CoZnTe2 (R-3m)

This crystal was modelled from CrZnTe2 (R-3m; itself made from CrTe by substitution) by replacing Cr by Co.

We optimised the atoms and lattice with plane-wave PBEsol in VASP, keeping the symmetry. We then ran r2SCAN (GPAW) on the result. For comparison we relaxed it with the machine-learned potential MACE-MPA-0.

Computing times, on virtual CPUs of a shared server
Method | k-points | One run
PBEsol (VASP) | 11×11×11 | not given
r2SCAN (GPAW) | 11×11×11 | 7 min on 6 CPUs
MACE-MPA-0 | n/a | under 1 s on 1 CPU
One run is the wall time to compute the 4-atom cell from scratch, at fixed geometry with those k-points, plus any analysis of its bands, orbitals and charges, which differs between methods.

The density of states is a broadened average over interpolated bands, and can be 20% or more from the value at the Fermi level itself. The properties listed below are for a state with no moment on Co. The Fermi velocity is from interpolated bands, which at times puts it 10 to 20% too low.

The crystal is trigonal (R-3m). Its primitive cell in fractional coordinates:
a, b, c = 3.784, 3.784, 6.846 Å; α, β, γ = 106.04°, 90°, 120°
Co 0 0 0
Zn 0.5 0 0.5
Te 0.2645 0.5291 0.7936
Te 0.7355 0.4709 0.2064

At 0 K, local-orbital PBE in the program CP2K finds no imaginary vibration at the zone centre.

Property | Method and value
Formation energy (eV/atom) | PBEsol gives −0.059, MACE-MPA-0 gives −0.075
Volume per atom (Å³) | PBEsol gives 20.11, MACE-MPA-0 gives 21.18
Bulk modulus (GPa) | MACE-MPA-0 gives 61
Density of states at E_F (states/eV per atom) | PBEsol gives 0.66, r2SCAN gives 0.45
Shear modulus (GPa) | MACE-MPA-0 gives 25
Debye temperature from elasticity (K) | MACE-MPA-0 gives 219
Highest phonon at Γ (cm⁻¹) | MACE-MPA-0 gives 192
Mean Fermi velocity (10⁵ m/s) | PBEsol gives 4.3, r2SCAN gives 5.3

It has no band gap in PBEsol, and the states at the Fermi level are mainly Co d and Te p.